Relaxed structures: CdZn3Se2Te2

Biaxial strain was applied to CdZn3Se2Te2 in the (001) plane. Positive strain is tensile. Indices refer to the conventional cell of the ordered crystal (Cm). The atoms and the rest of the lattice relaxed, so that the only stress is the imposed one.

CdZn3Se2Te2 (Cm), +1.2% biaxial strain in the (001) plane, relaxed in HSE06:
{"group": "Cm", "cell": {"a": 15.73, "b": 4.311, "c": 7.357, "beta": 116.8}, "sites": [["Cd", "2a", 0.0068, 0, 0.3414], ["Se", "2a", 0.0618, 0, 0.7446], ["Se", "2a", 0.0693, 0.5, 0.2243], ["Te", "2a", 0.3062, 0.5, 0.1325], ["Te", "2a", 0.3138, 0, 0.6453], ["Zn", "2a", 0.0071, 0.5, 0.8453], ["Zn", "2a", 0.2388, 0, 0.9046], ["Zn", "2a", 0.2461, 0.5, 0.412]]}

CdZn3Se2Te2 (Cm), +1.2% biaxial strain in the (001) plane, relaxed in PBEsol:
{"group": "Cm", "cell": {"a": 15.536, "b": 4.259, "c": 7.261, "beta": 116.74}, "sites": [["Cd", "2a", 0.0068, 0, 0.342], ["Se", "2a", 0.0616, 0, 0.7458], ["Se", "2a", 0.0699, 0.5, 0.2246], ["Te", "2a", 0.306, 0.5, 0.1312], ["Te", "2a", 0.314, 0, 0.6451], ["Zn", "2a", 0.0068, 0.5, 0.8452], ["Zn", "2a", 0.2385, 0, 0.9038], ["Zn", "2a", 0.2466, 0.5, 0.4122]]}

CdZn3Se2Te2 (Cm), +1.2% biaxial strain in the (001) plane, relaxed in r2SCAN:
{"group": "Cm", "cell": {"a": 15.662, "b": 4.291, "c": 7.322, "beta": 116.78}, "sites": [["Cd", "2a", 0.007, 0, 0.3423], ["Se", "2a", 0.0619, 0, 0.7463], ["Se", "2a", 0.0699, 0.5, 0.224], ["Te", "2a", 0.3059, 0.5, 0.1314], ["Te", "2a", 0.3137, 0, 0.6449], ["Zn", "2a", 0.0068, 0.5, 0.8454], ["Zn", "2a", 0.2385, 0, 0.904], ["Zn", "2a", 0.2463, 0.5, 0.4116]]}

CdZn3Se2Te2 (Cm), +2.4% biaxial strain in the (001) plane, relaxed in HSE06:
{"group": "Cm", "cell": {"a": 15.639, "b": 4.362, "c": 7.318, "beta": 115.55}, "sites": [["Cd", "2a", 0.0065, 0, 0.3434], ["Se", "2a", 0.0621, 0, 0.7472], ["Se", "2a", 0.0692, 0.5, 0.2268], ["Te", "2a", 0.3064, 0.5, 0.1281], ["Te", "2a", 0.314, 0, 0.641], ["Zn", "2a", 0.0071, 0.5, 0.8476], ["Zn", "2a", 0.2388, 0, 0.9045], ["Zn", "2a", 0.246, 0.5, 0.4113]]}

CdZn3Se2Te2 (Cm), +2.4% biaxial strain in the (001) plane, relaxed in PBEsol:
{"group": "Cm", "cell": {"a": 15.432, "b": 4.31, "c": 7.22, "beta": 115.45}, "sites": [["Cd", "2a", 0.0065, 0, 0.3445], ["Se", "2a", 0.0618, 0, 0.7488], ["Se", "2a", 0.0697, 0.5, 0.2273], ["Te", "2a", 0.3062, 0.5, 0.1263], ["Te", "2a", 0.3142, 0, 0.6403], ["Zn", "2a", 0.0067, 0.5, 0.8479], ["Zn", "2a", 0.2385, 0, 0.9035], ["Zn", "2a", 0.2465, 0.5, 0.4113]]}

CdZn3Se2Te2 (Cm), +2.4% biaxial strain in the (001) plane, relaxed in r2SCAN:
{"group": "Cm", "cell": {"a": 15.562, "b": 4.342, "c": 7.282, "beta": 115.51}, "sites": [["Cd", "2a", 0.0067, 0, 0.3446], ["Se", "2a", 0.0621, 0, 0.7493], ["Se", "2a", 0.0698, 0.5, 0.2267], ["Te", "2a", 0.3061, 0.5, 0.1267], ["Te", "2a", 0.3139, 0, 0.6403], ["Zn", "2a", 0.0067, 0.5, 0.8479], ["Zn", "2a", 0.2385, 0, 0.9038], ["Zn", "2a", 0.2462, 0.5, 0.4107]]}

CdZn3Se2Te2 (Cm), +3.6% biaxial strain in the (001) plane, relaxed in HSE06:
{"group": "Cm", "cell": {"a": 15.547, "b": 4.413, "c": 7.281, "beta": 114.29}, "sites": [["Cd", "2a", 0.0062, 0, 0.3455], ["Se", "2a", 0.0622, 0, 0.7499], ["Se", "2a", 0.0691, 0.5, 0.2293], ["Te", "2a", 0.3066, 0.5, 0.1238], ["Te", "2a", 0.3142, 0, 0.6368], ["Zn", "2a", 0.007, 0.5, 0.8499], ["Zn", "2a", 0.2388, 0, 0.9043], ["Zn", "2a", 0.2459, 0.5, 0.4106]]}

CdZn3Se2Te2 (Cm), +3.6% biaxial strain in the (001) plane, relaxed in PBEsol:
{"group": "Cm", "cell": {"a": 15.324, "b": 4.36, "c": 7.18, "beta": 114.12}, "sites": [["Cd", "2a", 0.0062, 0, 0.347], ["Se", "2a", 0.0619, 0, 0.7518], ["Se", "2a", 0.0696, 0.5, 0.2301], ["Te", "2a", 0.3065, 0.5, 0.1215], ["Te", "2a", 0.3145, 0, 0.6355], ["Zn", "2a", 0.0065, 0.5, 0.8505], ["Zn", "2a", 0.2385, 0, 0.9033], ["Zn", "2a", 0.2464, 0.5, 0.4104]]}

CdZn3Se2Te2 (Cm), +3.6% biaxial strain in the (001) plane, relaxed in r2SCAN:
{"group": "Cm", "cell": {"a": 15.461, "b": 4.393, "c": 7.243, "beta": 114.21}, "sites": [["Cd", "2a", 0.0063, 0, 0.347], ["Se", "2a", 0.0623, 0, 0.7522], ["Se", "2a", 0.0696, 0.5, 0.2294], ["Te", "2a", 0.3063, 0.5, 0.122], ["Te", "2a", 0.3142, 0, 0.6357], ["Zn", "2a", 0.0067, 0.5, 0.8505], ["Zn", "2a", 0.2386, 0, 0.9034], ["Zn", "2a", 0.2461, 0.5, 0.4098]]}

CdZn3Se2Te2 (Cm), +3.6% biaxial strain in the (001) plane, other dimensions held, relaxed in HSE06:
{"group": "Cm", "cell": {"a": 16.004, "b": 4.413, "c": 7.455, "beta": 116.23}, "sites": [["Cd", "2a", 0.0063, 0, 0.3407], ["Se", "2a", 0.0626, 0, 0.7455], ["Se", "2a", 0.0692, 0.5, 0.2257], ["Te", "2a", 0.306, 0.5, 0.1313], ["Te", "2a", 0.3135, 0, 0.6435], ["Zn", "2a", 0.0075, 0.5, 0.8467], ["Zn", "2a", 0.239, 0, 0.9051], ["Zn", "2a", 0.2458, 0.5, 0.4114]]}

CdZn3Se2Te2 (Cm), +3.6% biaxial strain in the (001) plane, other dimensions held, relaxed in PBEsol:
{"group": "Cm", "cell": {"a": 15.818, "b": 4.36, "c": 7.36, "beta": 116.22}, "sites": [["Cd", "2a", 0.0062, 0, 0.3411], ["Se", "2a", 0.0625, 0, 0.7466], ["Se", "2a", 0.0698, 0.5, 0.2258], ["Te", "2a", 0.3058, 0.5, 0.1303], ["Te", "2a", 0.3137, 0, 0.6435], ["Zn", "2a", 0.0071, 0.5, 0.8464], ["Zn", "2a", 0.2388, 0, 0.9046], ["Zn", "2a", 0.2461, 0.5, 0.4117]]}

CdZn3Se2Te2 (Cm), +3.6% biaxial strain in the (001) plane, other dimensions held, relaxed in r2SCAN:
{"group": "Cm", "cell": {"a": 15.942, "b": 4.393, "c": 7.421, "beta": 116.24}, "sites": [["Cd", "2a", 0.0064, 0, 0.3413], ["Se", "2a", 0.0627, 0, 0.7471], ["Se", "2a", 0.0698, 0.5, 0.2254], ["Te", "2a", 0.3056, 0.5, 0.1303], ["Te", "2a", 0.3135, 0, 0.6433], ["Zn", "2a", 0.0073, 0.5, 0.8469], ["Zn", "2a", 0.2387, 0, 0.9046], ["Zn", "2a", 0.246, 0.5, 0.4111]]}
